Relaxed structures: Nb2Mo3N5

One point defect at a time was put into Nb2Mo3N5: Mo vacancy (site 1 of 2); Mo vacancy (site 2 of 2). The perfect cell has 40 atoms. Its lattice was held, and the atoms relaxed.

A neutral Mo vacancy (site 1 of 2) in Nb2Mo3N5 (P-6m2), 40-atom cell, relaxed in r2SCAN:
{"group": "P3m1", "cell": {"a": 5.81, "c": 14.213}, "sites": [["Mo", "1c", "2/3", "1/3", 0.4088], ["Mo", "1c", "2/3", "1/3", 0.998], ["Mo", "3d", 0.166, 0.332, 0.599], ["Mo", "3d", 0.1686, 0.3371, 0.9995], ["Mo", "3d", 0.1697, 0.3394, 0.4022], ["N", "1a", 0, 0, 0.0986], ["N", "1a", 0, 0, 0.3053], ["N", "1a", 0, 0, 0.5061], ["N", "1a", 0, 0, 0.693], ["N", "1a", 0, 0, 0.9036], ["N", "3d", 0.0056, 0.5028, 0.4961], ["N", "3d", 0.0105, 0.5052, 0.6994], ["N", "3d", 0.5003, 0.0006, 0.3032], ["N", "3d", 0.5005, 0.001, 0.0985], ["N", "3d", 0.5011, 0.0021, 0.9014], ["Nb", "1c", "2/3", "1/3", 0.2023], ["Nb", "1c", "2/3", "1/3", 0.7899], ["Nb", "3d", 0.1671, 0.3343, 0.201], ["Nb", "3d", 0.1691, 0.3381, 0.7983]]}

A neutral Mo vacancy (site 1 of 2) in Nb2Mo3N5 (P-6m2), 40-atom cell, relaxed in PBEsol:
{"group": "P3m1", "cell": {"a": 5.77, "c": 14.147}, "sites": [["Mo", "1c", "2/3", "1/3", 0.4087], ["Mo", "1c", "2/3", "1/3", 0.9982], ["Mo", "3d", 0.1666, 0.3332, 0.599], ["Mo", "3d", 0.1677, 0.3354, 0.9995], ["Mo", "3d", 0.1692, 0.3384, 0.4023], ["N", "1a", 0, 0, 0.0985], ["N", "1a", 0, 0, 0.3052], ["N", "1a", 0, 0, 0.5055], ["N", "1a", 0, 0, 0.6931], ["N", "1a", 0, 0, 0.9031], ["N", "3d", 0.0045, 0.5023, 0.497], ["N", "3d", 0.0097, 0.5049, 0.6989], ["N", "3d", 0.5002, 0.0005, 0.0984], ["N", "3d", 0.5003, 0.0007, 0.3034], ["N", "3d", 0.5009, 0.0017, 0.9011], ["Nb", "1c", "2/3", "1/3", 0.2022], ["Nb", "1c", "2/3", "1/3", 0.7904], ["Nb", "3d", 0.1671, 0.3342, 0.2011], ["Nb", "3d", 0.1689, 0.3378, 0.7983]]}

A neutral Mo vacancy (site 2 of 2) in Nb2Mo3N5 (P-6m2), 40-atom cell, relaxed in r2SCAN:
{"group": "P-6m2", "cell": {"a": 5.81, "c": 14.213}, "sites": [["Mo", "2i", "2/3", "1/3", 0.3996], ["Mo", "3j", 0.1661, 0.3322, 0], ["Mo", "6n", 0.1682, 0.3365, 0.4012], ["N", "1b", 0, 0, 0.5], ["N", "2g", 0, 0, 0.0942], ["N", "2g", 0, 0, 0.306], ["N", "3k", 0.5009, 0.0018, 0.5], ["N", "6n", 0.0106, 0.5053, 0.1011], ["N", "6n", 0.5009, 0.0018, 0.3026], ["Nb", "2i", "2/3", "1/3", 0.1915], ["Nb", "6n", 0.1692, 0.3384, 0.1996]]}

A neutral Mo vacancy (site 2 of 2) in Nb2Mo3N5 (P-6m2), 40-atom cell, relaxed in PBEsol:
{"group": "P-6m2", "cell": {"a": 5.77, "c": 14.147}, "sites": [["Mo", "2i", "2/3", "1/3", 0.3997], ["Mo", "3j", 0.1668, 0.3335, 0], ["Mo", "6n", 0.1677, 0.3353, 0.401], ["N", "1b", 0, 0, 0.5], ["N", "2g", 0, 0, 0.0942], ["N", "2g", 0, 0, 0.3051], ["N", "3k", 0.5004, 0.0009, 0.5], ["N", "6n", 0.01, 0.505, 0.1003], ["N", "6n", 0.5009, 0.0017, 0.3018], ["Nb", "2i", "2/3", "1/3", 0.1917], ["Nb", "6n", 0.1691, 0.3381, 0.1995]]}
